Relaxed structures: ReSTe

Films of ReSTe with (001) faces were cut to different thicknesses. Each has the bulk's composition, and bare surfaces. The in-plane lattice was held at the bulk's, and all atoms relaxed.

The (001) surface of ReSTe (F-43m), 5.1 Å film, relaxed in PBE (VASP):
12
Lattice="7.2 0 0 0 7.2 0 0 0 15.6201" pbc="T T F"
Te 0 2.048 6.119
Te 0 5.152 6.119
S 3.6 1.782 6.484
S 3.6 5.418 6.484
Re 2.183 3.6 6.857
Re 5.017 3.6 6.857
Re 3.6 2.183 8.763
Re 3.6 5.017 8.763
S 1.782 3.6 9.136
S 5.418 3.6 9.136
Te 2.048 0 9.501
Te 5.152 0 9.501

The (001) surface of ReSTe (F-43m), 10.2 Å film, relaxed in PBE (VASP):
24
Lattice="7.2 0 0 0 7.2 0 0 0 20.701" pbc="T T F"
Te 0 2.038 6.219
Te 0 5.162 6.219
S 3.6 1.794 6.481
S 3.6 5.406 6.481
Re 2.182 3.6 6.915
Re 5.018 3.6 6.915
Re 3.6 2.19 8.834
Re 3.6 5.01 8.834
Te 1.845 0 9.068
Te 5.355 0 9.068
S 1.75 3.6 9.162
S 5.45 3.6 9.162
S 0 1.85 11.539
S 0 5.35 11.539
Te 3.6 1.755 11.633
Te 3.6 5.445 11.633
Re 1.41 0 11.867
Re 5.79 0 11.867
Re 0 1.418 13.786
Re 0 5.782 13.786
S 1.806 0 14.22
S 5.394 0 14.22
Te 1.562 3.6 14.482
Te 5.638 3.6 14.482

The (001) surface of ReSTe (F-43m), 15.2 Å film, relaxed in PBE (VASP):
36
Lattice="7.2 0 0 0 7.2 0 0 0 25.782" pbc="T T F"
Te 0 2.019 6.182
Te 0 5.18 6.182
S 3.6 1.789 6.469
S 3.6 5.411 6.469
Re 2.181 3.6 6.886
Re 5.019 3.6 6.886
Re 3.6 2.188 8.819
Re 3.6 5.012 8.819
Te 1.833 0 9.097
Te 5.367 0 9.097
S 1.751 3.6 9.131
S 5.449 3.6 9.131
Te 3.6 1.749 11.612
S 0 1.85 11.57
S 0 5.35 11.57
Te 3.6 5.451 11.612
Re 1.403 0 11.906
Re 5.797 0 11.906
Re 0 1.403 13.876
Re 0 5.797 13.876
S 1.85 0 14.211
S 5.35 0 14.211
Te 1.749 3.6 14.17
Te 5.451 3.6 14.17
Te 0 1.833 16.685
S 3.6 1.751 16.651
Te 0 5.367 16.685
S 3.6 5.449 16.651
Re 2.188 3.6 16.963
Re 5.012 3.6 16.963
Re 3.6 2.181 18.896
Re 3.6 5.019 18.896
S 1.789 3.6 19.313
S 5.411 3.6 19.313
Te 2.019 0 19.6
Te 5.18 0 19.6
